Relaxed structures: In5P3As2

In In5P3As2, one In atom in 15 (site 3 of 3) was replaced by Sn or Pb. All runs used one cell of 30 atoms, in which the atoms and the lattice relaxed.

Sn substituting for In (site 3 of 3) in In5P3As2 (Cm), 1 in 15, relaxed in r2SCAN (VASP):
30
Lattice="4.2817 0 -6.0176 -8.5005 0 -5.9731 2.1409 10.5937 -3.0088" pbc="T T T"
In -4.227 6.286 -11.946
As -2.084 2.165 -10.509
P -2.095 6.344 -10.498
In -2.084 8.465 -9.054
In 2.16 8.463 -9.065
Sn -2.108 0 -8.959
In 2.164 4.307 -8.971
In -6.368 4.307 -8.937
In -2.105 4.315 -8.932
P -4.261 0 -7.489
P 0.052 0 -7.517
P -4.236 4.249 -7.489
P 0.037 4.242 -7.512
P 4.291 4.236 -7.517
As -4.225 8.428 -7.5
As 0.036 8.443 -7.505
As 4.287 8.442 -7.515
In 0.019 2.13 -6.056
In 4.261 2.112 -6.075
In -4.225 2.129 -6.045
In 0.023 6.287 -5.962
In -4.246 6.278 -5.923
As -2.105 2.151 -4.496
As 2.147 2.151 -4.507
P -2.104 6.351 -4.503
P 2.15 6.357 -4.508
In 2.12 8.482 -3.066
In -2.106 0 -2.972
In 2.112 0 -2.98
P 0.005 0 -1.506

Sn substituting for In (site 3 of 3) in In5P3As2 (Cm), 1 in 15, relaxed in PBEsol (VASP):
30
Lattice="4.2663 0 -5.9953 -8.4644 0 -5.947 2.1332 10.55 -2.9976" pbc="T T T"
In -4.209 6.255 -11.895
As -2.07 2.162 -10.469
P -2.086 6.319 -10.455
In -2.068 8.432 -9.019
In 2.152 8.43 -9.033
Sn -2.096 0 -8.929
In -6.342 4.295 -8.898
In -2.097 4.302 -8.891
In 2.157 4.296 -8.932
P -4.236 0 -7.463
P 0.051 0 -7.489
P -4.219 4.231 -7.457
P 0.04 4.224 -7.482
P 4.276 4.217 -7.488
As -4.204 8.388 -7.472
As 0.041 8.403 -7.471
As 4.272 8.404 -7.487
In 4.244 2.101 -6.054
In -4.201 2.118 -6.022
In 0.019 2.12 -6.035
In -4.23 6.248 -5.893
In 0.024 6.254 -5.934
As -2.092 2.147 -4.474
As 2.139 2.146 -4.489
P -2.094 6.326 -4.485
P 2.143 6.333 -4.491
In 2.111 8.449 -3.057
In -2.099 0 -2.959
In 2.106 0 -2.971
P 0.007 0 -1.503

Pb substituting for In (site 3 of 3) in In5P3As2 (Cm), 1 in 15, relaxed in r2SCAN (VASP):
30
Lattice="4.2678 0 -6.0197 -8.517 0 -6.0066 2.1339 10.6253 -3.0099" pbc="T T T"
In -4.249 6.301 -11.979
As -2.131 2.265 -10.584
P -2.112 6.377 -10.535
In -2.117 8.482 -9.074
In 2.161 8.484 -9.058
Pb -2.129 0 -8.98
In -6.383 4.325 -8.969
In 2.137 4.323 -8.999
In -2.123 4.354 -8.97
As -4.265 8.36 -7.574
P 0.126 0 -7.458
P -4.246 4.248 -7.525
P 0.013 4.248 -7.53
P 4.26 4.264 -7.54
As 0.013 8.471 -7.522
As 4.284 8.461 -7.502
P -4.375 0 -7.446
In -4.251 2.143 -6.064
In 4.244 2.138 -6.097
In 0.027 2.142 -6.048
In -4.257 6.272 -5.96
In 0.003 6.302 -5.989
As -2.121 2.154 -4.512
As 2.15 2.165 -4.492
P -2.121 6.377 -4.52
P 2.126 6.362 -4.53
In 2.11 8.488 -3.087
In -2.098 0 -2.978
In 2.098 0 -2.976
P -0.001 0 -1.503

Pb substituting for In (site 3 of 3) in In5P3As2 (Cm), 1 in 15, relaxed in PBEsol (VASP):
30
Lattice="4.2549 0 -5.9988 -8.4784 0 -5.9766 2.1274 10.5812 -2.9994" pbc="T T T"
In -4.227 6.269 -11.925
As -2.111 2.254 -10.539
P -2.098 6.35 -10.491
In 2.134 4.312 -8.961
In -2.097 8.449 -9.038
In 2.156 8.45 -9.028
Pb -2.114 0 -8.949
In -6.354 4.312 -8.926
In -2.11 4.339 -8.927
P -4.226 4.231 -7.491
P 0.019 4.229 -7.501
P 4.249 4.243 -7.511
As -4.238 8.327 -7.539
As 0.022 8.432 -7.488
As 4.271 8.423 -7.475
P -4.339 0 -7.422
P 0.12 0 -7.437
In 4.229 2.125 -6.076
In -4.224 2.133 -6.039
In 0.029 2.131 -6.028
In 0.006 6.27 -5.962
In -4.237 6.242 -5.928
As -2.106 2.149 -4.489
As 2.143 2.158 -4.476
P 2.121 6.338 -4.512
P -2.108 6.352 -4.501
In 2.102 8.456 -3.077
In -2.09 0 -2.964
In 2.092 0 -2.965
P 0 0 -1.498
